Relaxed structures: HgPb2Br4

One point defect at a time was put into HgPb2Br4: Br-on-Hg antisite; Pb vacancy. The perfect cell has 35 atoms. Its lattice was held, and the atoms relaxed.

HgPb2Br4 (C2/m), relaxed in PBEsol:
{"group": "C2/m", "cell": {"a": 16.099, "b": 4.409, "c": 7.99, "beta": 115.32}, "sites": [["Br", "4i", 0.1365, 0.5, 0.3737], ["Br", "4i", 0.1567, 0, 0.7987], ["Hg", "2a", 0, 0, 0], ["Pb", "4i", 0.2271, 0, 0.2369]]}

A neutral Br-on-Hg antisite in HgPb2Br4 (C2/m), 35-atom cell, relaxed in r2SCAN:
{"group": "P-1", "cell": {"a": 10.628, "b": 11.09, "c": 12.076, "alpha": 80.89, "beta": 75.91, "gamma": 87.81}, "sites": [["Br", "1a", 0, 0, 0], ["Br", "2i", 0.0689, 0.3415, 0.9548], ["Br", "2i", 0.0895, 0.7951, 0.5943], ["Br", "2i", 0.1157, 0.4199, 0.6089], ["Br", "2i", 0.1338, 0.8752, 0.2522], ["Br", "2i", 0.2414, 0.5475, 0.1673], ["Br", "2i", 0.291, 0.636, 0.8184], ["Br", "2i", 0.3048, 0.9973, 0.7792], ["Br", "2i", 0.346, 0.073, 0.4382], ["Br", "2i", 0.4425, 0.7281, 0.3616], ["Br", "2i", 0.4797, 0.8224, 0.0111], ["Hg", "2i", 0.204, 0.1936, 0.1768], ["Hg", "2i", 0.4172, 0.4019, 0.3798], ["Pb", "2i", 0.0269, 0.5651, 0.8046], ["Pb", "2i", 0.1588, 0.6457, 0.3964], ["Pb", "2i", 0.1888, 0.7966, 0.0118], ["Pb", "2i", 0.3654, 0.842, 0.5958], ["Pb", "2i", 0.4266, 0.9647, 0.2065]]}

A neutral Br-on-Hg antisite in HgPb2Br4 (C2/m), 35-atom cell, relaxed in PBEsol:
{"group": "P-1", "cell": {"a": 10.418, "b": 10.833, "c": 11.899, "alpha": 80.18, "beta": 75.61, "gamma": 86.73}, "sites": [["Br", "1a", 0, 0, 0], ["Br", "2i", 0.0697, 0.3377, 0.9575], ["Br", "2i", 0.0921, 0.7939, 0.5907], ["Br", "2i", 0.1131, 0.4138, 0.61], ["Br", "2i", 0.1373, 0.8756, 0.2498], ["Br", "2i", 0.2479, 0.5402, 0.1643], ["Br", "2i", 0.2962, 0.6282, 0.8169], ["Br", "2i", 0.3009, 0.9938, 0.7786], ["Br", "2i", 0.342, 0.0746, 0.4377], ["Br", "2i", 0.4519, 0.7215, 0.361], ["Br", "2i", 0.4862, 0.8191, 0.0094], ["Hg", "2i", 0.2031, 0.1957, 0.1842], ["Hg", "2i", 0.4114, 0.4009, 0.3809], ["Pb", "2i", 0.0252, 0.5676, 0.8046], ["Pb", "2i", 0.1652, 0.639, 0.3966], ["Pb", "2i", 0.1951, 0.7931, 0.0087], ["Pb", "2i", 0.3718, 0.8356, 0.5945], ["Pb", "2i", 0.4262, 0.9652, 0.2066]]}

A neutral Pb vacancy in HgPb2Br4 (C2/m), 35-atom cell, relaxed in r2SCAN:
34
Lattice="8.2655 6.6792 -0.1419 -4.9775 6.6792 -7.322 -3.288 8.9056 7.4638" pbc="T T T"
Br -3.863 9.281 -5.229
Pb -1.595 11.048 -5.205
Br 4.919 10.902 -4.783
Br -1.651 7.218 -2.83
Br -1.618 15.489 -2.677
Pb -3.748 8.963 -2.258
Br -1.681 11.077 -2.101
Br 2.614 12.951 -2.121
Pb -2.705 4.508 -1.754
Pb -3.756 13.449 -1.595
Br 3.547 8.855 -1.485
Pb 5.642 6.717 -1.414
Br 3.312 4.657 -0.938
Br -5.759 11.317 -0.672
Hg 0.965 14.321 -0.733
Hg 0.133 8.518 -0.192
Hg -0.177 5.292 -0.148
Hg 0.012 21.617 0.343
Hg -0.597 15.886 0.596
Br -3.219 8.55 0.83
Br -2.734 13.52 1.093
Br -2.128 17.812 1.144
Br 4.905 11.104 1.36
Pb 2.839 8.922 1.477
Br 5.107 7.04 1.623
Pb 3.071 13.333 1.905
Pb -4.63 11.229 2.082
Br 1.347 6.334 2.498
Br 0.866 11.298 2.59
Br 1.559 15.849 2.935
Br 3.953 13.225 4.567
Br -4.074 11.207 5.236
Pb 1.59 11.141 5.453
Br -0.443 9.183 6.021

A neutral Pb vacancy in HgPb2Br4 (C2/m), 35-atom cell, relaxed in PBEsol:
34
Lattice="8.0475 6.6132 -0.1891 -4.8008 6.6132 -7.1115 -3.2467 8.8177 7.3006" pbc="T T T"
Br -3.618 9.173 -5.112
Pb -1.361 10.954 -5.019
Br 4.682 10.861 -4.776
Br -1.506 7.125 -2.709
Br -1.431 15.47 -2.623
Br 2.644 12.958 -2.267
Pb -3.58 8.948 -2.147
Br -1.39 10.949 -1.939
Pb -2.677 4.503 -1.7
Br 3.39 8.816 -1.501
Pb -3.433 13.308 -1.499
Pb 5.485 6.677 -1.384
Br 3.204 4.635 -0.898
Br -5.497 11.28 -0.837
Hg 0.905 14.104 -0.77
Hg 0.094 8.171 -0.182
Hg -0.147 5.077 -0.037
Hg 0.094 21.622 0.311
Hg -0.725 15.456 0.744
Br -3.137 8.528 0.888
Br -2.183 17.522 1.093
Br 4.706 11.063 1.258
Pb 2.65 8.849 1.421
Br -2.664 13.384 1.364
Br 4.981 7 1.591
Pb 2.884 13.245 1.801
Pb -4.623 11.139 2.048
Br 0.765 11.173 2.402
Br 1.317 6.224 2.565
Br 1.342 15.723 2.858
Br 3.734 13.115 4.477
Br -3.993 11.12 5.04
Pb 1.48 11.025 5.295
Br -0.479 8.94 5.711
